Crystal record: HgSb2Se2Cl2 (C2/m)

The starting structure is a calculated one from the Alexandria database (agm004545749).

Method
We optimised the atoms and lattice with plane-wave r2SCAN in our DFT code, keeping the symmetry. We then ran G0W0@PBE (VASP) on the result. For comparison we relaxed it with PBEsol (our DFT code).

Computing times, on virtual CPUs of a shared AMD EPYC server
Method | k-points | One run
r2SCAN (our DFT code) | 7×4×7 | 91 s on 1 CPU
PBEsol (our DFT code) | 7×4×7 | 51 s on 1 CPU
r2SCAN+D3(BJ) (VASP) | 7×4×7 | not given
Hartree-Fock (VASP) | 4×2×4 | not given
HSE06 (VASP) | 4×2×4 | not given
G0W0@PBE (VASP) | 4×2×4 | not given
evGW@r2SCAN (VASP) | 3×2×3 | not given
One run is the wall time to compute the 7-atom cell from scratch, at fixed geometry with those k-points, plus any analysis of its bands, orbitals and charges, which differs between methods.

The G0W0@PBE gap is rough, as its basis and k-mesh aren't fully converged. Spin-orbit coupling is left out of the properties listed below, though the crystal holds Hg and Sb.

Structure
data_HgSb2Se2Cl2
_symmetry_space_group_name_H-M 'C2/m'
_symmetry_Int_Tables_number 12
_cell_length_a 14.829
_cell_length_b 3.969
_cell_length_c 7.344
_cell_angle_alpha 90
_cell_angle_beta 107.17
_cell_angle_gamma 90
loop_
_atom_site_label
_atom_site_fract_x
_atom_site_fract_y
_atom_site_fract_z
Cl1 0.4007 0 0.2885
Se1 0.7004 0 0.2765
Sb1 0.1317 0 0.4668
Hg1 0 0 0

Stability
At 0 K, r2SCAN finds a vibration that is very soft or unstable, though local-orbital optB88-vdW in the program SIESTA finds no imaginary vibration at the zone centre.

Properties
Method | Band gap (eV) | Formation energy (eV/atom) | Volume per atom (Å³) | Bulk modulus (GPa)
r2SCAN | 1.13 | −0.503 | 29.50 | n/a
G0W0@PBE | 1.49 | n/a | n/a | n/a
PBEsol | 0.64 | −0.445 | 27.31 | 20

In r2SCAN the gap is indirect. evGW@r2SCAN tends to overestimate gaps. The self-consistent evGW@r2SCAN in the program VASP gives a band gap of 1.78 eV. Hartree-Fock typically makes a semiconductor's gap 5.9 eV too wide. Hartree-Fock in the program VASP disagrees on the band gap, giving 5.33 eV. rMS-RPBEl in the program VASP has no result, as its relaxation didn't settle in 14 steps.